Relaxed structures: Ag3Cu4

Biaxial strain was applied to Ag3Cu4 in the (001) plane. Positive strain is tensile. The atoms and the rest of the lattice relaxed, so that the only stress is the imposed one.

Ag3Cu4 (I4/mmm), relaxed in PBEsol (VASP):
{"group": "I4/mmm", "cell": {"a": 2.813, "c": 24.124}, "sites": [["Ag", "2a", 0, 0, 0], ["Ag", "4e", 0, 0, 0.4141], ["Cu", "4e", 0, 0, 0.1598], ["Cu", "4e", 0, 0, 0.2801]]}

Ag3Cu4 (I4/mmm), -1% biaxial strain in the (001) plane, relaxed in r2SCAN (VASP):
{"group": "I4/mmm", "cell": {"a": 2.852, "c": 24.057}, "sites": [["Ag", "2a", 0, 0, 0], ["Ag", "4e", 0, 0, 0.4127], ["Cu", "4e", 0, 0, 0.1615], ["Cu", "4e", 0, 0, 0.2795]]}

Ag3Cu4 (I4/mmm), -1% biaxial strain in the (001) plane, relaxed in PBEsol (VASP):
{"group": "I4/mmm", "cell": {"a": 2.785, "c": 24.566}, "sites": [["Ag", "2a", 0, 0, 0], ["Ag", "4e", 0, 0, 0.4146], ["Cu", "4e", 0, 0, 0.1592], ["Cu", "4e", 0, 0, 0.2802]]}

Ag3Cu4 (I4/mmm), -2% biaxial strain in the (001) plane, relaxed in r2SCAN (VASP):
{"group": "I4/mmm", "cell": {"a": 2.823, "c": 24.515}, "sites": [["Ag", "2a", 0, 0, 0], ["Ag", "4e", 0, 0, 0.4132], ["Cu", "4e", 0, 0, 0.1608], ["Cu", "4e", 0, 0, 0.2797]]}

Ag3Cu4 (I4/mmm), -2% biaxial strain in the (001) plane, relaxed in PBEsol (VASP):
{"group": "I4/mmm", "cell": {"a": 2.757, "c": 25.036}, "sites": [["Ag", "2a", 0, 0, 0], ["Ag", "4e", 0, 0, 0.4149], ["Cu", "4e", 0, 0, 0.1588], ["Cu", "4e", 0, 0, 0.2804]]}

Ag3Cu4 (I4/mmm), -3% biaxial strain in the (001) plane, relaxed in r2SCAN (VASP):
{"group": "I4/mmm", "cell": {"a": 2.794, "c": 25.0}, "sites": [["Ag", "2a", 0, 0, 0], ["Ag", "4e", 0, 0, 0.4136], ["Cu", "4e", 0, 0, 0.1603], ["Cu", "4e", 0, 0, 0.2798]]}

Ag3Cu4 (I4/mmm), -3% biaxial strain in the (001) plane, relaxed in PBEsol (VASP):
{"group": "I4/mmm", "cell": {"a": 2.729, "c": 25.455}, "sites": [["Ag", "2a", 0, 0, 0], ["Ag", "4e", 0, 0, 0.4152], ["Cu", "4e", 0, 0, 0.1585], ["Cu", "4e", 0, 0, 0.2805]]}

Ag3Cu4 (I4/mmm), -3% biaxial strain in the (001) plane, other dimensions held, relaxed in r2SCAN (VASP):
{"group": "I4/mmm", "cell": {"a": 2.794, "c": 23.639}, "sites": [["Ag", "2a", 0, 0, 0], ["Ag", "4e", 0, 0, 0.4134], ["Cu", "4e", 0, 0, 0.1606], ["Cu", "4e", 0, 0, 0.2798]]}

Ag3Cu4 (I4/mmm), -3% biaxial strain in the (001) plane, other dimensions held, relaxed in PBEsol (VASP):
{"group": "I4/mmm", "cell": {"a": 2.729, "c": 24.123}, "sites": [["Ag", "2a", 0, 0, 0], ["Ag", "4e", 0, 0, 0.4149], ["Cu", "4e", 0, 0, 0.1588], ["Cu", "4e", 0, 0, 0.2804]]}
